Crystal record: PbGeSSe (Amm2)

This crystal was derived from PbSnSSe (Amm2; itself made from PbS by substitution) by replacing Sn by Ge.

Method
We optimised the atoms and lattice with plane-wave rev-vdW-DF2 in VASP, keeping the symmetry.

Computing times, on virtual CPUs of a shared server
Method | k-points | One run
rev-vdW-DF2 (VASP) | 8×9×9 | 2.4 min on 8 CPUs
One run is the wall time to compute the 4-atom cell from scratch, at fixed geometry with those k-points, plus any analysis of its bands, orbitals and charges, which differs between methods.

A machine-learned potential finds that this structure, once disturbed, distorts and gains at least 90 meV per atom. Spin-orbit coupling is left out of the properties listed below, though the crystal holds Pb. The formation energy's elemental references include the S8 molecule.

Properties
Method | Band gap (eV) | Formation energy (eV/atom) | Volume per atom (Å³)
rev-vdW-DF2 | 0.71 | −0.362 | 24.33

In rev-vdW-DF2 the gap is indirect; the valence edge is mainly S p and Se p; the conduction edge is mainly Pb p and Ge p. Local-orbital LDA in the program CP2K disagrees on the band gap, giving 0.39 eV.

Structure
The crystal is orthorhombic (Amm2). Its primitive cell in fractional coordinates:
a, b, c = 4.199, 6.02, 6.02 Å; α, β, γ = 39.76°, 90°, 90°
S 0 0.6346 0.6346
Se 0.5 0.3471 0.3471
Ge 0.5 0.1308 0.1308
Pb 0 0.8875 0.8875